Relaxed structures: Mg3Zn8Sn

One point defect at a time was put into Mg3Zn8Sn: Zn-on-Mg antisite (next to 3 Mg, 1 Sn and 12 Zn); Sn-on-Mg antisite (next to 3 Mg, 1 Sn and 12 Zn); Zn vacancy (site 3 of 4). The perfect cell has 36 atoms. Its lattice was held, and the atoms relaxed.

Mg3Zn8Sn (P3m1), relaxed in r2SCAN+D3(BJ):
{"group": "P3m1", "cell": {"a": 5.133, "c": 8.554}, "sites": [["Mg", "1a", 0, 0, 0.0068], ["Mg", "1a", 0, 0, 0.3704], ["Mg", "1b", "1/3", "2/3", 0.4961], ["Sn", "1b", "1/3", "2/3", 0.8725], ["Zn", "1c", "2/3", "1/3", 0.4403], ["Zn", "1c", "2/3", "1/3", 0.9402], ["Zn", "3d", 0.0034, 0.5017, 0.1927], ["Zn", "3d", 0.3272, 0.1636, 0.6807]]}

A neutral Zn-on-Mg antisite (next to 3 Mg, 1 Sn and 12 Zn) in Mg3Zn8Sn (P3m1), 36-atom cell, relaxed in r2SCAN:
{"group": "P31m", "cell": {"a": 8.952, "c": 8.654}, "sites": [["Mg", "2b", "1/3", "2/3", 0.5045], ["Mg", "3c", 0, 0.6675, 0.9911], ["Mg", "3c", 0, 0.6749, 0.6277], ["Sn", "1a", 0, 0, 0.1307], ["Sn", "2b", "1/3", "2/3", 0.1261], ["Zn", "1a", 0, 0, 0.497], ["Zn", "3c", 0, 0.1643, 0.8097], ["Zn", "3c", 0, 0.3307, 0.5608], ["Zn", "3c", 0, 0.3353, 0.0609], ["Zn", "3c", 0, 0.5029, 0.322], ["Zn", "6d", 0.1636, 0.8305, 0.3205], ["Zn", "6d", 0.1679, 0.5013, 0.8054]]}

A neutral Zn-on-Mg antisite (next to 3 Mg, 1 Sn and 12 Zn) in Mg3Zn8Sn (P3m1), 36-atom cell, relaxed in PBEsol:
{"group": "P31m", "cell": {"a": 8.92, "c": 8.637}, "sites": [["Mg", "2b", "1/3", "2/3", 0.4962], ["Mg", "3c", 0, 0.3248, 0.373], ["Mg", "3c", 0, 0.3323, 0.0088], ["Sn", "1a", 0, 0, 0.8682], ["Sn", "2b", "1/3", "2/3", 0.8746], ["Zn", "1a", 0, 0, 0.502], ["Zn", "3c", 0, 0.4972, 0.6782], ["Zn", "3c", 0, 0.6648, 0.9388], ["Zn", "3c", 0, 0.6693, 0.4386], ["Zn", "3c", 0, 0.8359, 0.1904], ["Zn", "6d", 0.1637, 0.3331, 0.6796], ["Zn", "6d", 0.168, 0.6665, 0.1945]]}

A neutral Zn-on-Mg antisite (next to 3 Mg, 1 Sn and 12 Zn) in Mg3Zn8Sn (P3m1), 36-atom cell, relaxed in r2SCAN+D3(BJ):
{"group": "P31m", "cell": {"a": 8.89, "c": 8.554}, "sites": [["Mg", "2b", "1/3", "2/3", 0.5047], ["Mg", "3c", 0, 0.6673, 0.9919], ["Mg", "3c", 0, 0.6741, 0.6276], ["Sn", "1a", 0, 0, 0.1293], ["Sn", "2b", "1/3", "2/3", 0.1261], ["Zn", "1a", 0, 0, 0.499], ["Zn", "3c", 0, 0.1643, 0.8094], ["Zn", "3c", 0, 0.3309, 0.5606], ["Zn", "3c", 0, 0.3352, 0.0609], ["Zn", "3c", 0, 0.5031, 0.3216], ["Zn", "6d", 0.1635, 0.8305, 0.3201], ["Zn", "6d", 0.1681, 0.5014, 0.8057]]}

A neutral Sn-on-Mg antisite (next to 3 Mg, 1 Sn and 12 Zn) in Mg3Zn8Sn (P3m1), 36-atom cell, relaxed in r2SCAN:
{"group": "P31m", "cell": {"a": 8.952, "c": 8.654}, "sites": [["Mg", "2b", "1/3", "2/3", 0.5044], ["Mg", "3c", 0, 0.6671, 0.9926], ["Mg", "3c", 0, 0.6692, 0.6314], ["Sn", "1a", 0, 0, 0.1271], ["Sn", "1a", 0, 0, 0.4958], ["Sn", "2b", "1/3", "2/3", 0.1263], ["Zn", "3c", 0, 0.1652, 0.8131], ["Zn", "3c", 0, 0.3351, 0.0609], ["Zn", "3c", 0, 0.3372, 0.5612], ["Zn", "3c", 0, 0.5032, 0.3223], ["Zn", "6d", 0.1673, 0.8266, 0.3152], ["Zn", "6d", 0.1687, 0.5009, 0.8068]]}

A neutral Sn-on-Mg antisite (next to 3 Mg, 1 Sn and 12 Zn) in Mg3Zn8Sn (P3m1), 36-atom cell, relaxed in PBEsol:
{"group": "P31m", "cell": {"a": 8.92, "c": 8.637}, "sites": [["Mg", "2b", "1/3", "2/3", 0.4965], ["Mg", "3c", 0, 0.3313, 0.3689], ["Mg", "3c", 0, 0.333, 0.0071], ["Sn", "1a", 0, 0, 0.504], ["Sn", "1a", 0, 0, 0.8737], ["Sn", "2b", "1/3", "2/3", 0.8739], ["Zn", "3c", 0, 0.4968, 0.6782], ["Zn", "3c", 0, 0.6626, 0.4382], ["Zn", "3c", 0, 0.6649, 0.939], ["Zn", "3c", 0, 0.8348, 0.1873], ["Zn", "6d", 0.1672, 0.34, 0.6847], ["Zn", "6d", 0.1689, 0.6677, 0.1928]]}

A neutral Sn-on-Mg antisite (next to 3 Mg, 1 Sn and 12 Zn) in Mg3Zn8Sn (P3m1), 36-atom cell, relaxed in r2SCAN+D3(BJ):
{"group": "P31m", "cell": {"a": 8.89, "c": 8.554}, "sites": [["Mg", "2b", "1/3", "2/3", 0.5048], ["Mg", "3c", 0, 0.6671, 0.9931], ["Mg", "3c", 0, 0.6687, 0.631], ["Sn", "1a", 0, 0, 0.1267], ["Sn", "1a", 0, 0, 0.4971], ["Sn", "2b", "1/3", "2/3", 0.1257], ["Zn", "3c", 0, 0.1652, 0.813], ["Zn", "3c", 0, 0.3351, 0.061], ["Zn", "3c", 0, 0.3369, 0.5611], ["Zn", "3c", 0, 0.5032, 0.3218], ["Zn", "6d", 0.167, 0.8265, 0.3152], ["Zn", "6d", 0.1688, 0.5009, 0.8069]]}

A neutral Zn vacancy (site 3 of 4) in Mg3Zn8Sn (P3m1), 36-atom cell, relaxed in r2SCAN:
35
Lattice="0 0 -8.6543 -7.7524 -4.4758 0 0 8.9517 0" pbc="T T T"
Mg -7.721 -4.454 -8.601
Mg -5.191 0.013 -8.593
Mg -2.587 4.438 -8.601
Zn -6.453 -2.166 -6.987
Zn -2.541 -0.071 -6.968
Zn -3.935 2.196 -6.987
Zn -1.279 2.241 -6.98
Zn -6.567 2.293 -7
Zn -5.164 4.463 -6.98
Zn -0.101 4.541 -7
Zn -3.793 6.712 -6.968
Mg -5.172 0.002 -5.456
Mg -7.743 -4.465 -5.45
Mg -2.589 4.462 -5.45
Zn -2.583 1.479 -4.851
Zn -5.156 5.973 -4.851
Zn -0.032 5.986 -4.896
Mg -7.747 -1.481 -4.383
Mg -5.175 2.973 -4.383
Mg -2.569 7.451 -4.377
Zn -6.482 -3.738 -2.765
Zn -5.129 -1.479 -2.757
Zn -6.421 0.723 -2.792
Zn -3.867 0.705 -2.757
Zn -1.264 0.733 -2.757
Zn -7.744 3.001 -2.793
Zn -2.588 3.007 -2.765
Zn -3.851 5.204 -2.757
Zn -1.303 5.206 -2.793
Sn -7.748 -1.483 -1.117
Sn -5.174 2.976 -1.117
Sn -2.538 7.433 -0.961
Zn -2.583 1.468 -0.499
Zn -5.147 5.979 -0.499
Zn -0.053 5.998 -0.482

A neutral Zn vacancy (site 3 of 4) in Mg3Zn8Sn (P3m1), 36-atom cell, relaxed in PBEsol:
35
Lattice="0 0 -8.6371 -7.725 -4.46 0 0 8.9201 0" pbc="T T T"
Mg -7.698 -4.442 -8.581
Mg -5.169 0.011 -8.576
Mg -2.578 4.428 -8.581
Zn -6.428 -2.154 -6.974
Zn -2.518 -0.078 -6.954
Zn -3.924 2.184 -6.974
Zn -1.273 2.234 -6.968
Zn -6.545 2.287 -6.99
Zn -5.147 4.446 -6.968
Zn -0.103 4.525 -6.99
Zn -3.766 6.68 -6.954
Mg -7.716 -4.452 -5.436
Mg -5.154 0.002 -5.442
Mg -2.577 4.449 -5.436
Zn -0.037 5.968 -4.893
Zn -5.138 -2.966 -4.849
Zn -2.575 1.473 -4.849
Mg -7.72 -1.478 -4.366
Mg -5.155 2.964 -4.366
Mg -2.561 7.425 -4.359
Zn -6.46 -3.724 -2.761
Zn -5.114 -1.474 -2.75
Zn -6.4 0.722 -2.788
Zn -3.856 0.706 -2.75
Zn -1.262 0.731 -2.751
Zn -7.717 2.991 -2.787
Zn -2.58 2.997 -2.761
Zn -3.839 5.187 -2.751
Zn -1.299 5.188 -2.787
Sn -7.721 -1.479 -1.108
Sn -5.155 2.966 -1.108
Sn -2.533 7.409 -0.966
Zn -5.132 -2.962 -0.5
Zn -2.576 1.465 -0.5
Zn -0.049 5.975 -0.49

A neutral Zn vacancy (site 3 of 4) in Mg3Zn8Sn (P3m1), 36-atom cell, relaxed in r2SCAN+D3(BJ):
35
Lattice="0 0 -8.5535 -7.699 -4.445 0 0 8.8901 0" pbc="T T T"
Mg -7.669 -4.424 -8.505
Mg -5.154 0.012 -8.496
Mg -2.569 4.409 -8.505
Zn -6.405 -2.148 -6.907
Zn -2.511 -0.079 -6.889
Zn -3.909 2.176 -6.907
Zn -1.269 2.224 -6.901
Zn -6.522 2.28 -6.922
Zn -5.126 4.432 -6.901
Zn -0.103 4.509 -6.922
Zn -3.754 6.659 -6.889
Mg -7.689 -4.434 -5.385
Mg -5.136 0.002 -5.391
Mg -2.571 4.431 -5.385
Zn -5.12 -2.957 -4.795
Zn -2.566 1.468 -4.795
Zn -0.039 5.949 -4.842
Mg -7.693 -1.469 -4.335
Mg -5.141 2.952 -4.335
Mg -2.551 7.4 -4.329
Zn -6.378 0.719 -2.758
Zn -7.69 2.983 -2.757
Zn -1.296 5.168 -2.757
Zn -6.439 -3.711 -2.729
Zn -5.095 -1.467 -2.722
Zn -3.844 0.701 -2.722
Zn -1.254 0.729 -2.722
Zn -2.572 2.986 -2.729
Zn -3.825 5.167 -2.722
Sn -7.694 -1.471 -1.096
Sn -5.14 2.954 -1.096
Sn -2.524 7.384 -0.955
Zn -2.565 1.46 -0.494
Zn -5.113 5.937 -0.494
Zn -0.058 5.96 -0.478
